Relaxed structures: BaTe3

In BaTe3, a fraction x of the Te atoms was replaced by S. Every composition used one cell of 8 atoms with 6 of these sites, and the atoms and the lattice relaxed.

BaTe3 (P-421m), relaxed in PBE (GPAW):
{"group": "P-42_1m", "cell": {"a": 8.058, "c": 4.4}, "sites": [["Ba", "2a", 0, 0, 0], ["Te", "2c", 0, 0.5, 0.8951], ["Te", "4e", 0.1971, 0.6971, 0.4978]]}

BaTe3 (P-421m), relaxed in r2SCAN (VASP):
{"group": "P-42_1m", "cell": {"a": 8.042, "c": 4.472}, "sites": [["Ba", "2a", 0, 0, 0], ["Te", "2c", 0, 0.5, 0.8712], ["Te", "4e", 0.2002, 0.7002, 0.5052]]}

BaTe2S (P-421m), relaxed in r2SCAN (VASP):
{"group": "P-42_1m", "cell": {"a": 7.698, "c": 4.587}, "sites": [["Ba", "2a", 0, 0, 0], ["S", "2c", 0, 0.5, 0.7999], ["Te", "4e", 0.1928, 0.6928, 0.5197]]}

BaTe2S (P-421m), relaxed in PBE (SIESTA):
{"group": "P-42_1m", "cell": {"a": 7.713, "c": 4.613}, "sites": [["Ba", "2a", 0, 0, 0], ["S", "2c", 0, 0.5, 0.7997], ["Te", "4e", 0.1988, 0.6988, 0.5158]]}

BaTeS2 (P-421m), relaxed in PBE (GPAW):
{"group": "P-42_1m", "cell": {"a": 7.378, "c": 4.068}, "sites": [["Ba", "2a", 0, 0, 0], ["S", "4e", 0.1895, 0.6895, 0.5019], ["Te", "2c", 0, 0.5, 0.8616]]}

Ba2TeS5 (Cmm2), relaxed in r2SCAN (VASP):
{"group": "Cmm2", "cell": {"a": 10.032, "b": 10.2, "c": 4.139}, "sites": [["Ba", "4c", 0.25, 0.25, 0.9975], ["S", "2a", 0, 0, 0.2032], ["S", "4d", 0.1753, 0, 0.4729], ["S", "4e", 0, 0.3076, 0.506], ["Te", "2b", 0, 0.5, 0.844]]}

Ba2TeS5 (Cmm2), relaxed in PBE (SIESTA):
{"group": "Cmm2", "cell": {"a": 10.165, "b": 10.286, "c": 4.104}, "sites": [["Ba", "4c", 0.25, 0.25, 0.9937], ["S", "2a", 0, 0, 0.2021], ["S", "4d", 0.178, 0, 0.4779], ["S", "4e", 0, 0.3063, 0.4952], ["Te", "2b", 0, 0.5, 0.8643]]}

BaS3 (P-421m), relaxed in PBE (GPAW):
{"group": "P-42_1m", "cell": {"a": 6.976, "c": 4.223}, "sites": [["Ba", "2a", 0, 0, 0], ["S", "2c", 0, 0.5, 0.7915], ["S", "4e", 0.1795, 0.6795, 0.5258]]}

BaS3 (P-421m), relaxed in r2SCAN (VASP):
{"group": "P-42_1m", "cell": {"a": 6.916, "c": 4.201}, "sites": [["Ba", "2a", 0, 0, 0], ["S", "2c", 0, 0.5, 0.7915], ["S", "4e", 0.1784, 0.6784, 0.5261]]}
